CaRhCl6 (R-3)

CaRhCl6 was built from CaRhF6 (R-3) by replacing F by Cl.

Method
VASP relaxed the cell in r2SCAN, with PBE PAW potentials (Cl, Ca_sv, Rh_pv), a 520 eV cutoff, Gaussian smearing of 0.1 eV. A copy was also relaxed with PBEsol (Quantum ESPRESSO) and the machine-learned potential SevenNet-l3i5.

Computing times, on virtual CPUs of a shared Intel Xeon server
Method | k-points | One run
r2SCAN (VASP) | 7×7×7 | not given
r2SCAN (GPAW) | 7×7×7 | 4.6 min on 8 CPUs
PBEsol (Quantum ESPRESSO) | 7×7×7 | not given
SevenNet-l3i5 | n/a | under 1 s on 1 CPU
PBEsol+DMFT (w2dynamics) | 8×8×8 | not given
One run is the wall time to compute the 8-atom cell from scratch, at fixed geometry with those k-points, plus any analysis of its bands, orbitals and charges, which differs between methods. DMFT's k-points and times are for primitive cells, which can have fewer atoms, and one run covers its bands and all the iterations of its loop.

The density of states is a broadened average over interpolated bands, and can be 20% or more from the value at the Fermi level itself.

Properties
Property | r2SCAN | PBEsol | SevenNet-l3i5
Formation energy (eV/atom) | −1.355 | −1.208 | −1.179
Volume per atom (Å³) | 23.89 | 22.98 | 25.22
Bulk modulus (GPa) | n/a | n/a | 17
Density of states at E_F (states/eV per atom) | 0.81 | 0.75 | n/a

It has no band gap in r2SCAN, and the states at the Fermi level are mainly Rh d and Cl p. The hybrid HSE06 in the program VASP has no result, as it failed a test of convergence. Dynamical mean-field theory (PBEsol+DMFT in w2dynamics; U = 4.5 eV and J = 0.67 eV on Rh d; a static U of 4 eV on Cl p) describes the paramagnet at 600 K. Such results depend on U and J, and some true Mott insulators stay metals. The paramagnet is a metal whose quasiparticles are damped, so its mass enhancement is rough. It has a mass enhancement of 1.5 and no large unscreened d moment.

Stability
At 0 K, SevenNet-l3i5 finds no imaginary vibration in a supercell of 64 atoms.

Structure
The crystal is trigonal (R-3). Its primitive cell in POSCAR format:
CaRhCl6
1.0
3.12 1.8013 5.6679
-3.12 1.8013 5.6679
0 -3.6027 5.6679
Cl Ca Rh
6 1 1
Direct
0.8992 0.288 0.5451
0.1008 0.712 0.4549
0.288 0.5451 0.8992
0.712 0.4549 0.1008
0.5451 0.8992 0.288
0.4549 0.1008 0.712
0 0 0
0.5 0.5 0.5